Computed properties of TaWAu (P4/nmm)

The starting structure is a calculated one from the Alexandria database (agm005682267).

Our DFT code relaxed the cell in r2SCAN, with our DFT code's soft PAW datasets, plane waves to 500 eV, Gaussian smearing of 0.1 eV. That geometry also served for the hybrid HSE06 (our DFT code). A copy was also relaxed with PBEsol (our DFT code).

Computing times, on virtual CPUs of a shared AMD EPYC server
Method | k-points | One run
r2SCAN (our DFT code) | 12×12×4 | 65 s on 1 CPU
r2SCAN (VASP) | 12×12×4 | not given
PBEsol (our DFT code) | 12×12×4 | 45 s on 1 CPU
OFR2 (VASP) | 12×12×4 | not given
SCAN+rVV10 (VASP) | 12×12×4 | not given
r2SCAN+SOC (our DFT code) | 12×12×4 | 68 s on 2 CPUs
HSE06 (our DFT code) | 11×11×4 | 71 s on 6 CPUs
One run is the wall time to compute the 6-atom cell from scratch, at fixed geometry with those k-points, plus any analysis of its bands, orbitals and charges, which differs between methods.

HSE06 tends to make a metal's bands too wide and its moments too large, so a GGA is often nearer to measurement. The density of states is a broadened average over interpolated bands, and can be 20% or more from the value at the Fermi level itself.

Formation energy (eV/atom): r2SCAN gives −0.042, PBEsol gives −0.055
Volume per atom (Å³): r2SCAN gives 16.89, PBEsol gives 16.61
Bulk modulus (GPa): PBEsol gives 251
Density of states at E_F (states/eV per atom): r2SCAN gives 0.68, HSE06 gives 0.51, PBEsol gives 0.70
Shear modulus (GPa): PBEsol gives 73
Debye temperature from elasticity (K): PBEsol gives 260

It has no band gap in r2SCAN, and the states at the Fermi level are mainly Ta d and W d. It has none in HSE06 either. The force field EAM disagrees on the bulk modulus, giving 185 GPa.

At 0 K, PBEsol finds no imaginary vibration at the zone centre.

The crystal is tetragonal (P4/nmm). Its primitive cell in JSON:
{"lattice_angstrom": [[3.3072, 0.0, 0.0], [0.0, 3.3072, 0.0], [0.0, 0.0, 9.2665]], "species": ["Ta", "Ta", "W", "W", "Au", "Au"], "fractional": [[0.5, 0.0, 0.2509], [0.0, 0.5, 0.7491], [0.5, 0.0, 0.9177], [0.0, 0.5, 0.0823], [0.5, 0.0, 0.5855], [0.0, 0.5, 0.4145]]}